Relaxed structures: Ba2MgSeO6

Biaxial strain was applied to Ba2MgSeO6 in the (001) plane. Positive strain is tensile. Indices refer to the conventional cell of the ordered crystal (Fm-3m). The atoms and the rest of the lattice relaxed, so that the only stress is the imposed one.

Ba2MgSeO6 (Fm-3m), relaxed in r2SCAN (VASP):
{"group": "Fm-3m", "cell": {"a": 7.963}, "sites": [["Ba", "8c", 0.25, 0.25, 0.25], ["Mg", "4a", 0, 0, 0], ["O", "24e", 0, 0, 0.2697], ["Se", "4b", 0, 0, 0.5]]}

Ba2MgSeO6 (Fm-3m), relaxed in LDA (Quantum ESPRESSO):
{"group": "Fm-3m", "cell": {"a": 7.87}, "sites": [["Ba", "8c", 0.25, 0.25, 0.25], ["Mg", "4a", 0, 0, 0], ["O", "24e", 0, 0, 0.2684], ["Se", "4b", 0, 0, 0.5]]}

Ba2MgSeO6 (Fm-3m), relaxed in OFR2 (VASP):
{"group": "Fm-3m", "cell": {"a": 7.937}, "sites": [["Ba", "8c", 0.25, 0.25, 0.25], ["Mg", "4a", 0, 0, 0], ["O", "24e", 0, 0, 0.2675], ["Se", "4b", 0, 0, 0.5]]}

Ba2MgSeO6 (Fm-3m), relaxed in revTPSS (VASP):
{"group": "Fm-3m", "cell": {"a": 7.977}, "sites": [["Ba", "8c", 0.25, 0.25, 0.25], ["Mg", "4a", 0, 0, 0], ["O", "24e", 0, 0, 0.2685], ["Se", "4b", 0, 0, 0.5]]}

Ba2MgSeO6 (Fm-3m), -2.4% biaxial strain in the (001) plane, relaxed in r2SCAN (VASP):
{"group": "I4/mmm", "cell": {"a": 5.496, "c": 8.169}, "sites": [["Ba", "4d", 0, 0.5, 0.25], ["Mg", "2a", 0, 0, 0], ["O", "4e", 0, 0, 0.2752], ["O", "8h", 0.2339, 0.2339, 0.5], ["Se", "2b", 0, 0, 0.5]]}

Ba2MgSeO6 (Fm-3m), -2.4% biaxial strain in the (001) plane, relaxed in PBEsol (VASP):
{"group": "I4/mmm", "cell": {"a": 5.473, "c": 8.119}, "sites": [["Ba", "4d", 0, 0.5, 0.25], ["Mg", "2a", 0, 0, 0], ["O", "4e", 0, 0, 0.2731], ["O", "8h", 0.2349, 0.2349, 0.5], ["Se", "2b", 0, 0, 0.5]]}

Ba2MgSeO6 (Fm-3m), -2.4% biaxial strain in the (001) plane, relaxed in LDA (Quantum ESPRESSO):
{"group": "I4/mmm", "cell": {"a": 5.431, "c": 8.062}, "sites": [["Ba", "4d", 0, 0.5, 0.25], ["Mg", "2a", 0, 0, 0], ["O", "4e", 0, 0, 0.2733], ["O", "8h", 0.2349, 0.2349, 0.5], ["Se", "2b", 0, 0, 0.5]]}

Ba2MgSeO6 (Fm-3m), -1.2% biaxial strain in the (001) plane, relaxed in r2SCAN (VASP):
{"group": "I4/mmm", "cell": {"a": 5.563, "c": 8.062}, "sites": [["Ba", "4d", 0, 0.5, 0.25], ["Mg", "2a", 0, 0, 0], ["O", "4e", 0, 0, 0.2723], ["O", "8h", 0.2322, 0.2322, 0.5], ["Se", "2b", 0, 0, 0.5]]}

Ba2MgSeO6 (Fm-3m), -1.2% biaxial strain in the (001) plane, relaxed in PBEsol (VASP):
{"group": "I4/mmm", "cell": {"a": 5.541, "c": 8.021}, "sites": [["Ba", "4d", 0, 0.5, 0.25], ["Mg", "2a", 0, 0, 0], ["O", "4e", 0, 0, 0.2706], ["O", "8h", 0.2334, 0.2334, 0.5], ["Se", "2b", 0, 0, 0.5]]}

Ba2MgSeO6 (Fm-3m), -1.2% biaxial strain in the (001) plane, relaxed in LDA (Quantum ESPRESSO):
{"group": "I4/mmm", "cell": {"a": 5.498, "c": 7.962}, "sites": [["Ba", "4d", 0, 0.5, 0.25], ["Mg", "2a", 0, 0, 0], ["O", "4e", 0, 0, 0.2708], ["O", "8h", 0.2333, 0.2333, 0.5], ["Se", "2b", 0, 0, 0.5]]}

Ba2MgSeO6 (Fm-3m), +1.2% biaxial strain in the (001) plane, relaxed in r2SCAN (VASP):
{"group": "I4/mmm", "cell": {"a": 5.698, "c": 7.873}, "sites": [["Ba", "4d", 0, 0.5, 0.25], ["Mg", "2a", 0, 0, 0], ["O", "4e", 0, 0, 0.2672], ["O", "8h", 0.2283, 0.2283, 0.5], ["Se", "2b", 0, 0, 0.5]]}

Ba2MgSeO6 (Fm-3m), +1.2% biaxial strain in the (001) plane, relaxed in PBEsol (VASP):
{"group": "I4/mmm", "cell": {"a": 5.675, "c": 7.848}, "sites": [["Ba", "4d", 0, 0.5, 0.25], ["Mg", "2a", 0, 0, 0], ["O", "4e", 0, 0, 0.2662], ["O", "8h", 0.2298, 0.2298, 0.5], ["Se", "2b", 0, 0, 0.5]]}

Ba2MgSeO6 (Fm-3m), +1.2% biaxial strain in the (001) plane, relaxed in LDA (Quantum ESPRESSO):
{"group": "I4/mmm", "cell": {"a": 5.632, "c": 7.786}, "sites": [["Ba", "4d", 0, 0.5, 0.25], ["Mg", "2a", 0, 0, 0], ["O", "4e", 0, 0, 0.2662], ["O", "8h", 0.2298, 0.2298, 0.5], ["Se", "2b", 0, 0, 0.5]]}

Ba2MgSeO6 (Fm-3m), +2.4% biaxial strain in the (001) plane, relaxed in r2SCAN (VASP):
{"group": "I4/mmm", "cell": {"a": 5.766, "c": 7.792}, "sites": [["Ba", "4d", 0, 0.5, 0.25], ["Mg", "2a", 0, 0, 0], ["O", "4e", 0, 0, 0.265], ["O", "8h", 0.2262, 0.2262, 0.5], ["Se", "2b", 0, 0, 0.5]]}

Ba2MgSeO6 (Fm-3m), +2.4% biaxial strain in the (001) plane, relaxed in PBEsol (VASP):
{"group": "I4/mmm", "cell": {"a": 5.743, "c": 7.773}, "sites": [["Ba", "4d", 0, 0.5, 0.25], ["Mg", "2a", 0, 0, 0], ["O", "4e", 0, 0, 0.2642], ["O", "8h", 0.2279, 0.2279, 0.5], ["Se", "2b", 0, 0, 0.5]]}

Ba2MgSeO6 (Fm-3m), +2.4% biaxial strain in the (001) plane, relaxed in LDA (Quantum ESPRESSO):
{"group": "I4/mmm", "cell": {"a": 5.698, "c": 7.709}, "sites": [["Ba", "4d", 0, 0.5, 0.25], ["Mg", "2a", 0, 0, 0], ["O", "4e", 0, 0, 0.2642], ["O", "8h", 0.2278, 0.2278, 0.5], ["Se", "2b", 0, 0, 0.5]]}

Ba2MgSeO6 (Fm-3m), +2.4% biaxial strain in the (001) plane, relaxed in OFR2 (VASP):
{"group": "I4/mmm", "cell": {"a": 5.747, "c": 7.778}, "sites": [["Ba", "4d", 0, 0.5, 0.25], ["Mg", "2a", 0, 0, 0], ["O", "4e", 0, 0, 0.2635], ["O", "8h", 0.2289, 0.2289, 0.5], ["Se", "2b", 0, 0, 0.5]]}

Ba2MgSeO6 (Fm-3m), +2.4% biaxial strain in the (001) plane, relaxed in revTPSS (VASP):
{"group": "I4/mmm", "cell": {"a": 5.776, "c": 7.819}, "sites": [["Ba", "4d", 0, 0.5, 0.25], ["Mg", "2a", 0, 0, 0], ["O", "4e", 0, 0, 0.2644], ["O", "8h", 0.2277, 0.2277, 0.5], ["Se", "2b", 0, 0, 0.5]]}

Ba2MgSeO6 (Fm-3m), +2.4% biaxial strain in the (001) plane, other dimensions held, relaxed in r2SCAN (VASP):
{"group": "I4/mmm", "cell": {"a": 5.766, "c": 7.963}, "sites": [["Ba", "4d", 0, 0.5, 0.25], ["Mg", "2a", 0, 0, 0], ["O", "4e", 0, 0, 0.268], ["O", "8h", 0.2268, 0.2268, 0.5], ["Se", "2b", 0, 0, 0.5]]}

Ba2MgSeO6 (Fm-3m), +2.4% biaxial strain in the (001) plane, other dimensions held, relaxed in PBEsol (VASP):
{"group": "I4/mmm", "cell": {"a": 5.743, "c": 7.931}, "sites": [["Ba", "4d", 0, 0.5, 0.25], ["Mg", "2a", 0, 0, 0], ["O", "4e", 0, 0, 0.2669], ["O", "8h", 0.2284, 0.2284, 0.5], ["Se", "2b", 0, 0, 0.5]]}

Ba2MgSeO6 (Fm-3m), +2.4% biaxial strain in the (001) plane, other dimensions held, relaxed in LDA (Quantum ESPRESSO):
{"group": "I4/mmm", "cell": {"a": 5.698, "c": 7.87}, "sites": [["Ba", "4d", 0, 0.5, 0.25], ["Mg", "2a", 0, 0, 0], ["O", "4e", 0, 0, 0.2669], ["O", "8h", 0.2283, 0.2283, 0.5], ["Se", "2b", 0, 0, 0.5]]}
